Relaxed structures: PtCuAl3

One point defect at a time was put into PtCuAl3: Cu vacancy; Al-on-Pt antisite; Cu-on-Pt antisite. The perfect cell has 30 atoms. Its lattice was held, and the atoms relaxed.

A neutral Cu vacancy in PtCuAl3 (P3m1), 30-atom cell, relaxed in PBE (VASP):
{"group": "P31m", "cell": {"a": 7.341, "c": 10.15}, "sites": [["Al", "1a", 0, 0, 0.334], ["Al", "1a", 0, 0, 0.8167], ["Al", "2b", "1/3", "2/3", 0.3223], ["Al", "2b", "1/3", "2/3", 0.8219], ["Al", "3c", 0, 0.3212, 0.4949], ["Al", "3c", 0, 0.3324, 0.9914], ["Al", "3c", 0, 0.6685, 0.179], ["Al", "3c", 0, 0.6723, 0.6767], ["Cu", "1a", 0, 0, 0.0823], ["Cu", "2b", "1/3", "2/3", 0.0794], ["Cu", "2b", "1/3", "2/3", 0.5796], ["Pt", "3c", 0, 0.6603, 0.4261], ["Pt", "3c", 0, 0.6653, 0.9251]]}

A neutral Al-on-Pt antisite in PtCuAl3 (P3m1), 30-atom cell, relaxed in PBE (VASP):
{"group": "P31m", "cell": {"a": 7.341, "c": 10.15}, "sites": [["Al", "1a", 0, 0, 0.1843], ["Al", "1a", 0, 0, 0.6765], ["Al", "1a", 0, 0, 0.9254], ["Al", "2b", "1/3", "2/3", 0.1762], ["Al", "2b", "1/3", "2/3", 0.6741], ["Al", "3c", 0, 0.3346, 0.3223], ["Al", "3c", 0, 0.3427, 0.8194], ["Al", "3c", 0, 0.6547, 0.0098], ["Al", "3c", 0, 0.6655, 0.4909], ["Cu", "3c", 0, 0.3178, 0.0785], ["Cu", "3c", 0, 0.3338, 0.5796], ["Pt", "1a", 0, 0, 0.4271], ["Pt", "2b", "1/3", "2/3", 0.4207], ["Pt", "2b", "1/3", "2/3", 0.9216]]}

A neutral Cu-on-Pt antisite in PtCuAl3 (P3m1), 30-atom cell, relaxed in PBE (VASP):
{"group": "P31m", "cell": {"a": 7.341, "c": 10.15}, "sites": [["Al", "1a", 0, 0, 0.1756], ["Al", "1a", 0, 0, 0.6826], ["Al", "2b", "1/3", "2/3", 0.1782], ["Al", "2b", "1/3", "2/3", 0.6786], ["Al", "3c", 0, 0.3323, 0.3223], ["Al", "3c", 0, 0.3323, 0.8236], ["Al", "3c", 0, 0.6664, 0.4903], ["Al", "3c", 0, 0.6695, 0.9956], ["Cu", "1a", 0, 0, 0.9252], ["Cu", "3c", 0, 0.3285, 0.079], ["Cu", "3c", 0, 0.3327, 0.581], ["Pt", "1a", 0, 0, 0.4263], ["Pt", "2b", "1/3", "2/3", 0.4252], ["Pt", "2b", "1/3", "2/3", 0.9253]]}
